Relaxed structures: MnFe2Al

The amount of Pt in MnFe2Al was varied, by putting it in place of one Al atom in cells of 32 and 16 atoms. In each cell the atoms and the lattice relaxed.

Pt substituting for Al in MnFe2Al (Fm-3m), 12.5% Pt, spin-polarized, not the ground state, relaxed in PBEsol:
{"group": "Fm-3m", "cell": {"a": 11.238}, "sites": [["Al", "4a", 0, 0, 0], ["Al", "24d", 0, 0.25, 0.25], ["Fe", "32f", 0.1247, 0.1247, 0.1247], ["Fe", "32f", 0.1273, 0.1273, 0.3727], ["Mn", "8c", 0.25, 0.25, 0.25], ["Mn", "24e", 0, 0, 0.252], ["Pt", "4b", 0, 0, 0.5]]}

Pt substituting for Al in MnFe2Al (Fm-3m), 25% Pt, spin-polarized, not the ground state, relaxed in PBEsol:
{"group": "Pm-3m", "cell": {"a": 5.635}, "sites": [["Al", "3d", 0, 0, 0.5], ["Fe", "8g", 0.2458, 0.2458, 0.2458], ["Mn", "1a", 0, 0, 0], ["Mn", "3c", 0, 0.5, 0.5], ["Pt", "1b", 0.5, 0.5, 0.5]]}

Pt substituting for Al in MnFe2Al (Fm-3m), 25% Pt, spin-polarized, not the ground state, relaxed in HISS (doubtful):
{"group": "Pm-3m", "cell": {"a": 6.174}, "sites": [["Al", "3d", 0, 0, 0.5], ["Fe", "8g", 0.2463, 0.2463, 0.2463], ["Mn", "1a", 0, 0, 0], ["Mn", "3c", 0, 0.5, 0.5], ["Pt", "1b", 0.5, 0.5, 0.5]]}

Pt substituting for Al in MnFe2Al (Fm-3m), 25% Pt, spin-polarized, not the ground state, relaxed in HSE06 (doubtful):
{"group": "Pm-3m", "cell": {"a": 6.096}, "sites": [["Al", "3d", 0, 0, 0.5], ["Fe", "8g", 0.2493, 0.2493, 0.2493], ["Mn", "1a", 0, 0, 0], ["Mn", "3c", 0, 0.5, 0.5], ["Pt", "1b", 0.5, 0.5, 0.5]]}
